Relaxed structures: AlTaO4

Biaxial strain was applied to AlTaO4 in the (010) plane. Positive strain is tensile. The atoms and the rest of the lattice relaxed, so that the only stress is the imposed one.

AlTaO4 (Pbcn), -1.6% biaxial strain in the (010) plane, relaxed in PBEsol:
{"group": "Pbcn", "cell": {"a": 4.4, "b": 11.444, "c": 4.687}, "sites": [["Al", "4c", 0, 0.434, 0.25], ["O", "8d", 0.228, 0.3122, 0.0836], ["O", "8d", 0.2343, 0.4429, 0.5779], ["Ta", "4c", 0, 0.1684, 0.25]]}

AlTaO4 (Pbcn), -0.8% biaxial strain in the (010) plane, relaxed in PBEsol:
{"group": "Pbcn", "cell": {"a": 4.436, "b": 11.366, "c": 4.725}, "sites": [["Al", "4c", 0, 0.4344, 0.25], ["O", "8d", 0.2274, 0.3123, 0.0821], ["O", "8d", 0.2338, 0.4427, 0.5775], ["Ta", "4c", 0, 0.1685, 0.25]]}

AlTaO4 (Pbcn), +0.8% biaxial strain in the (010) plane, relaxed in PBEsol:
{"group": "Pbcn", "cell": {"a": 4.508, "b": 11.219, "c": 4.801}, "sites": [["Al", "4c", 0, 0.4353, 0.25], ["O", "8d", 0.2257, 0.3124, 0.0795], ["O", "8d", 0.233, 0.4421, 0.5771], ["Ta", "4c", 0, 0.1687, 0.25]]}

AlTaO4 (Pbcn), +1.6% biaxial strain in the (010) plane, relaxed in PBEsol:
{"group": "Pbcn", "cell": {"a": 4.543, "b": 11.152, "c": 4.84}, "sites": [["Al", "4c", 0, 0.4358, 0.25], ["O", "8d", 0.2246, 0.3124, 0.0783], ["O", "8d", 0.2327, 0.4419, 0.5772], ["Ta", "4c", 0, 0.1688, 0.25]]}

AlTaO4 (Pbcn), +1.6% biaxial strain in the (010) plane, other dimensions held, relaxed in PBEsol:
{"group": "Pbcn", "cell": {"a": 4.543, "b": 11.291, "c": 4.84}, "sites": [["Al", "4c", 0, 0.4354, 0.25], ["O", "8d", 0.2241, 0.3124, 0.0782], ["O", "8d", 0.2331, 0.4415, 0.5783], ["Ta", "4c", 0, 0.169, 0.25]]}
